Relaxed structures: CuCNS

Shear strain was applied to CuCNS between [0001] and [11-20]. The strain is the decrease of the right angle between them, in hundredths of a radian. Only the atoms relaxed in the strained cells.

CuCNS (P63mc), +1.12% shear strain between [0001] and [11-20], relaxed in HSE06 (VASP):
{"group": "Cc", "cell": {"a": 3.888, "b": 6.734, "c": 10.942, "beta": 90.64}, "sites": [["C", "4a", 0.0008, 0.3333, 0.7195], ["Cu", "4a", 0.499, 0.1667, 0.5016], ["N", "4a", 0.4988, 0.1667, 0.3256], ["S", "4a", 0.0015, 0.3333, 0.5682]]}

CuCNS (P63mc), +1.12% shear strain between [0001] and [11-20], relaxed in PBEsol (VASP):
{"group": "Cc", "cell": {"a": 3.762, "b": 6.516, "c": 10.864, "beta": 90.64}, "sites": [["C", "4a", 0.001, 0.3333, 0.7199], ["Cu", "4a", 0.4987, 0.1667, 0.4997], ["N", "4a", 0.4989, 0.1667, 0.3281], ["S", "4a", 0.0014, 0.3333, 0.5672]]}

CuCNS (P63mc), +1.12% shear strain between [0001] and [11-20], relaxed in r2SCAN (VASP):
{"group": "Cc", "cell": {"a": 3.786, "b": 6.557, "c": 10.92, "beta": 90.64}, "sites": [["C", "4a", 0.0008, 0.3333, 0.72], ["Cu", "4a", 0.4991, 0.1666, 0.4995], ["N", "4a", 0.4984, 0.1667, 0.3271], ["S", "4a", 0.0017, 0.3333, 0.5684]]}

CuCNS (P63mc), +2.25% shear strain between [0001] and [11-20], relaxed in HSE06 (VASP):
{"group": "Cc", "cell": {"a": 3.888, "b": 6.734, "c": 10.943, "beta": 91.29}, "sites": [["C", "4a", 0.0015, 0.3333, 0.7195], ["Cu", "4a", 0.498, 0.1667, 0.5016], ["N", "4a", 0.4975, 0.1667, 0.3256], ["S", "4a", 0.003, 0.3334, 0.5682]]}

CuCNS (P63mc), +2.25% shear strain between [0001] and [11-20], relaxed in PBEsol (VASP):
{"group": "Cc", "cell": {"a": 3.762, "b": 6.516, "c": 10.864, "beta": 91.29}, "sites": [["C", "4a", 0.0018, 0.3333, 0.7199], ["Cu", "4a", 0.498, 0.1667, 0.4997], ["N", "4a", 0.497, 0.1667, 0.328], ["S", "4a", 0.0032, 0.3333, 0.5672]]}

CuCNS (P63mc), +2.25% shear strain between [0001] and [11-20], relaxed in r2SCAN (VASP):
{"group": "Cc", "cell": {"a": 3.786, "b": 6.557, "c": 10.921, "beta": 91.29}, "sites": [["C", "4a", 0.0016, 0.3333, 0.72], ["Cu", "4a", 0.4983, 0.1666, 0.4994], ["N", "4a", 0.4966, 0.1667, 0.327], ["S", "4a", 0.0036, 0.3333, 0.5684]]}

CuCNS (P63mc), +3.38% shear strain between [0001] and [11-20], relaxed in HSE06 (VASP):
{"group": "Cc", "cell": {"a": 3.888, "b": 6.734, "c": 10.944, "beta": 91.94}, "sites": [["C", "4a", 0.0023, 0.3334, 0.7196], ["Cu", "4a", 0.4969, 0.1667, 0.5015], ["N", "4a", 0.4963, 0.1667, 0.3255], ["S", "4a", 0.0044, 0.3335, 0.5683]]}

CuCNS (P63mc), +3.38% shear strain between [0001] and [11-20], relaxed in PBEsol (VASP):
{"group": "Cc", "cell": {"a": 3.763, "b": 6.516, "c": 10.865, "beta": 91.94}, "sites": [["C", "4a", 0.0027, 0.3333, 0.72], ["Cu", "4a", 0.4971, 0.1667, 0.4997], ["N", "4a", 0.4955, 0.1667, 0.328], ["S", "4a", 0.0048, 0.3334, 0.5673]]}

CuCNS (P63mc), +3.38% shear strain between [0001] and [11-20], relaxed in r2SCAN (VASP):
{"group": "Cc", "cell": {"a": 3.786, "b": 6.557, "c": 10.922, "beta": 91.94}, "sites": [["C", "4a", 0.0023, 0.3333, 0.72], ["Cu", "4a", 0.4975, 0.1665, 0.4994], ["N", "4a", 0.4948, 0.1667, 0.327], ["S", "4a", 0.0054, 0.3333, 0.5685]]}
